Relaxed structures: Ta4Nb2VC7

The amount of Si in Ta4Nb2VC7 was varied, by putting it in place of one C atom (site 6 of 7) in cells of 42 and 14 atoms. In each cell the atoms and the lattice relaxed.

Si substituting for C (site 6 of 7) in Ta4Nb2VC7 (R3m), 4.76% Si, relaxed in r2SCAN:
42
Lattice="-0.0008 -5.4805 0.0002 -4.7451 2.7396 -0.0004 1.5807 -0.9126 -17.9748" pbc="T T T"
V -3.163 1.826 -17.962
C -3.165 -1.884 -16.868
C 0.049 -1.798 -16.867
C -1.633 0.943 -16.868
Ta -1.456 -2.667 -15.662
Ta -3.164 -0.147 -15.663
Ta -0.127 0.074 -15.664
C 0 -3.655 -14.215
C -1.581 -0.913 -14.215
Si -3.165 1.827 -14.219
Ta -0.115 -1.896 -12.771
Ta -3.161 -1.693 -12.771
Ta -1.468 0.848 -12.772
C -1.612 -2.757 -11.518
C -3.164 0.033 -11.518
C 0.029 -0.016 -11.517
Ta -3.161 1.825 -10.283
Ta -0.001 -3.651 -10.227
Ta -1.584 -0.915 -10.227
C -3.165 -1.824 -8.941
C -0.004 -1.828 -8.941
C -1.579 0.911 -8.941
Ta -1.59 -2.743 -7.636
Ta -3.166 0.008 -7.636
Ta 0.006 -0.003 -7.639
C -0.002 -3.654 -6.387
C -1.583 -0.913 -6.387
C -3.164 1.827 -6.384
Nb -3.163 -1.827 -5.087
Nb 0 -1.827 -5.086
Nb -1.582 0.913 -5.087
C -1.583 -2.74 -3.773
C -3.164 0 -3.774
C -0.001 0 -3.774
Nb -0.002 -3.667 -2.463
Nb -1.571 -0.906 -2.463
Nb -3.177 1.834 -2.464
C -3.152 -1.82 -1.208
C 0 -1.84 -1.208
C -1.595 0.921 -1.208
V -1.582 -2.74 -0.098
V -3.164 -0.001 -0.098

Si substituting for C (site 6 of 7) in Ta4Nb2VC7 (R3m), 4.76% Si, relaxed in PBEsol:
42
Lattice="-0.0006 -5.4476 0.0001 -4.7168 2.7233 -0.0003 1.5714 -0.9073 -17.8659" pbc="T T T"
C -3.145 -1.872 -16.786
C 0.048 -1.787 -16.786
C -1.622 0.936 -16.787
Ta -1.447 -2.651 -15.579
Ta -3.145 -0.145 -15.579
Ta -0.126 0.073 -15.58
C 0 -3.633 -14.136
C -1.572 -0.908 -14.136
Si -3.146 1.816 -14.14
Ta -0.116 -1.884 -12.693
Ta -3.143 -1.682 -12.694
Ta -1.458 0.842 -12.694
C -1.605 -2.742 -11.45
C -3.145 0.037 -11.45
C 0.032 -0.018 -11.45
Ta -0.001 -3.63 -10.164
Ta -1.574 -0.909 -10.164
Ta -3.143 1.815 -10.205
C -3.146 -1.813 -8.881
C -0.003 -1.816 -8.881
C -1.57 0.906 -8.881
Ta -1.578 -2.725 -7.586
Ta -3.146 0.005 -7.586
Ta 0.003 -0.002 -7.588
C -0.002 -3.632 -6.335
C -1.573 -0.907 -6.335
C -3.145 1.816 -6.332
Nb -3.144 -1.814 -5.048
Nb -0.002 -1.818 -5.048
Nb -1.57 0.906 -5.048
C -1.573 -2.724 -3.744
C -3.145 0 -3.745
C 0 0 -3.745
Nb -3.154 1.821 -2.452
Nb -0.001 -3.641 -2.449
Nb -1.565 -0.903 -2.449
C -3.136 -1.811 -1.195
C 0 -1.826 -1.195
C -1.583 0.914 -1.195
V -1.573 -2.725 -0.092
V -3.145 0.001 -0.092
V 0.002 -0.001 -0.012

Si substituting for C (site 6 of 7) in Ta4Nb2VC7 (R3m), 4.76% Si, relaxed in HSE06:
42
Lattice="-0.001 -5.4565 0.0003 -4.724 2.7274 -0.0006 1.5729 -0.9081 -17.8787" pbc="T T T"
V -3.149 1.818 -17.876
C -3.151 -1.879 -16.801
C 0.051 -1.788 -16.8
C -1.63 0.941 -16.802
Ta -1.45 -2.656 -15.597
Ta -3.15 -0.145 -15.597
Ta -0.126 0.073 -15.602
C 0 -3.639 -14.151
C -1.574 -0.909 -14.151
Si -3.153 1.82 -14.156
Ta -0.112 -1.887 -12.704
Ta -3.146 -1.689 -12.705
Ta -1.465 0.846 -12.707
C -1.604 -2.744 -11.459
C -3.15 0.032 -11.459
C 0.027 -0.015 -11.457
Ta -0.001 -3.633 -10.173
Ta -1.579 -0.911 -10.173
Ta -3.146 1.816 -10.228
C -3.152 -1.816 -8.886
C -0.005 -1.819 -8.886
C -1.572 0.907 -8.886
Ta -1.584 -2.731 -7.58
Ta -3.152 0.009 -7.58
Ta 0.005 -0.003 -7.586
C -0.002 -3.638 -6.335
C -1.576 -0.908 -6.336
C -3.15 1.819 -6.332
Nb -3.15 -1.821 -5.053
Nb 0.001 -1.818 -5.052
Nb -1.576 0.91 -5.053
C -1.577 -2.729 -3.744
C -3.15 0.001 -3.744
C -0.001 0 -3.742
Nb -0.003 -3.65 -2.442
Nb -1.566 -0.901 -2.442
Nb -3.164 1.827 -2.44
C -3.139 -1.813 -1.2
C -0.001 -1.831 -1.2
C -1.588 0.917 -1.2
V -1.573 -2.726 -0.103
V -3.151 -0.004 -0.104

Si substituting for C (site 6 of 7) in Ta4Nb2VC7 (R3m), 4.76% Si, relaxed in HISS:
42
Lattice="-0.0011 -5.4403 0.0003 -4.7097 2.7191 -0.0005 1.5684 -0.9055 -17.811" pbc="T T T"
V 1.566 -0.904 -17.805
C -3.141 -1.873 -16.734
C 0.05 -1.783 -16.734
C -1.625 0.938 -16.735
Ta -1.448 -2.649 -15.541
Ta -3.141 -0.142 -15.542
Ta -0.124 0.071 -15.545
C -0.001 -3.628 -14.1
C -1.569 -0.907 -14.1
Si -3.143 1.815 -14.105
Ta -0.108 -1.882 -12.661
Ta -3.136 -1.686 -12.661
Ta -1.465 0.846 -12.661
C -1.596 -2.735 -11.417
C -3.141 0.028 -11.417
C 0.024 -0.014 -11.416
Ta -3.136 1.81 -10.192
Ta 0 -3.62 -10.138
Ta -1.576 -0.911 -10.138
C -3.143 -1.81 -8.854
C -0.005 -1.813 -8.853
C -1.566 0.904 -8.853
Ta 0.006 -0.004 -7.559
Ta -1.58 -2.723 -7.548
Ta -3.143 0.009 -7.548
C -0.002 -3.627 -6.312
C -1.571 -0.905 -6.312
C -3.141 1.813 -6.309
Nb -3.142 -1.82 -5.034
Nb 0.004 -1.81 -5.034
Nb -1.571 0.907 -5.034
C -1.572 -2.721 -3.726
C -3.14 0.001 -3.727
C 0 0 -3.724
Nb -0.003 -3.639 -2.427
Nb -1.561 -0.899 -2.427
Nb -3.154 1.821 -2.418
C -3.13 -1.808 -1.195
C -0.001 -1.826 -1.195
C -1.582 0.913 -1.194
V -1.566 -2.717 -0.103
V -3.141 -0.007 -0.103

Si substituting for C (site 6 of 7) in Ta4Nb2VC7 (R3m), 14.3% Si, relaxed in r2SCAN:
14
Lattice="-3.1265 0 0 1.5633 -2.7077 0 1.5633 0.9026 19.3588" pbc="T T T"
C -1.563 -0.903 0.79
Ta 0 -1.805 1.91
Si 0 0 4.051
Ta -1.563 -0.903 6.204
C 0 -1.805 7.377
Ta 0 0 8.67
C 1.563 -0.903 9.987
Ta 0 -1.805 11.31
C 0 0 12.566
Nb 1.563 -0.903 13.878
C 0 -1.805 15.205
Nb 0 0 16.501
C 1.563 -0.903 17.805
V 0 -1.805 18.938

Si substituting for C (site 6 of 7) in Ta4Nb2VC7 (R3m), 14.3% Si, relaxed in PBEsol:
14
Lattice="-3.1055 0 0 1.5527 -2.6894 0 1.5527 0.8965 19.2825" pbc="T T T"
C -1.553 -0.896 0.758
Ta 0 -1.793 1.893
Si 0 0 4.031
Ta -1.553 -0.896 6.181
C 0 -1.793 7.354
Ta 0 0 8.645
C 1.553 -0.896 9.954
Ta 0 -1.793 11.27
C 0 0 12.53
Nb 1.553 -0.896 13.832
C 0 -1.793 15.146
Nb 0 0 16.43
C 1.553 -0.896 17.733
V 0 -1.793 18.861

Si substituting for C (site 6 of 7) in Ta4Nb2VC7 (R3m), 14.3% Si, relaxed in HSE06:
14
Lattice="-3.1108 0 0 1.5554 -2.694 0 1.5554 0.898 19.3297" pbc="T T T"
C -1.555 -0.898 0.74
Ta 0 -1.796 1.855
Si 0 0 4.032
Ta -1.555 -0.898 6.217
C 0 -1.796 7.389
Ta 0 0 8.675
C 1.555 -0.898 9.996
Ta 0 -1.796 11.322
C 0 0 12.571
Nb 1.555 -0.898 13.865
C 0 -1.796 15.191
Nb 0 0 16.476
C 1.555 -0.898 17.763
V 0 -1.796 18.88

Si substituting for C (site 6 of 7) in Ta4Nb2VC7 (R3m), 14.3% Si, relaxed in HISS:
14
Lattice="-3.0993 0 0 1.5497 -2.6841 0 1.5497 0.8947 19.2817" pbc="T T T"
C -1.55 -0.895 0.734
Ta 0 -1.789 1.844
Si 0 0 4.019
Ta -1.55 -0.895 6.2
C 0 -1.789 7.374
Ta 0 0 8.655
C 1.55 -0.895 9.973
Ta 0 -1.789 11.293
C 0 0 12.54
Nb 1.55 -0.895 13.833
C 0 -1.789 15.155
Nb 0 0 16.44
C 1.55 -0.895 17.72
V 0 -1.789 18.832
